Crystal record: AuPdNi2 (I-4m2)

AuPdNi2 was modelled from PtPdNi2 (I-4m2; itself made from Ni by substitution) by replacing Pt by Au.

The geometry is from PBEsol (VASP, 450 eV cutoff) under symmetry constraints. Values from the machine-learned potential PET-OMat-S follow a separate relaxation.

Computing times, on virtual CPUs of a shared server
Method | k-points | One run
PBEsol (VASP) | 15×15×15 | 2.2 min on 4 CPUs
PET-OMat-S | n/a | under 1 s on 1 CPU
One run is the wall time to compute the 4-atom cell from scratch, at fixed geometry with those k-points, plus any analysis of its bands, orbitals and charges, which differs between methods.

The plasma energy is the unscreened one, from the bands' slopes on the Fermi surface, which was sampled on a fine grid of its own, and not on the k-mesh. It is not the plasmon's energy, which is shifted by transitions between bands. Among metals that have been measured, Drude fits to optical data mostly come within 10% of such values for simple and noble metals. They are up to about 40% lower for transition metals and their compounds, and lower still for strongly correlated ones. The mean over directions is a root mean square. Spin-orbit coupling can matter with Au: in tests on metals with 5d elements, it lowered the plasma energy by 5% typically and 17% at most. Bulk AuPdNi2 was computed with parallel spins. At its relaxed geometry under PBEsol, the lower of two antiparallel starts ends about 30 meV per magnetic atom higher, and no other order was tried.

The crystal is tetragonal (I-4m2). Its primitive cell in fractional coordinates:
a, b, c = 4.64, 4.64, 4.64 Å; α, β, γ = 132.84°, 132.84°, 68.91°
Ni 0.5 0.5 0
Ni 0.25 0.75 0.5
Pd 0 0 0
Au 0.75 0.25 0.5

Method | Formation energy (eV/atom) | Spin moment per atom (μB) | Volume per atom (Å³) | Drude plasma energy (mean over directions), in eV
PBEsol | 0.062 | 0.35 | 13.18 | 5.39
PET-OMat-S | 0.048 | n/a | 13.78 | n/a

It has no band gap in PBEsol, and the states at the Fermi level are mainly Ni d.

At 0 K, PET-OMat-S finds no imaginary vibration in a supercell of 32 atoms. In PBEsol it is unstable against its elements.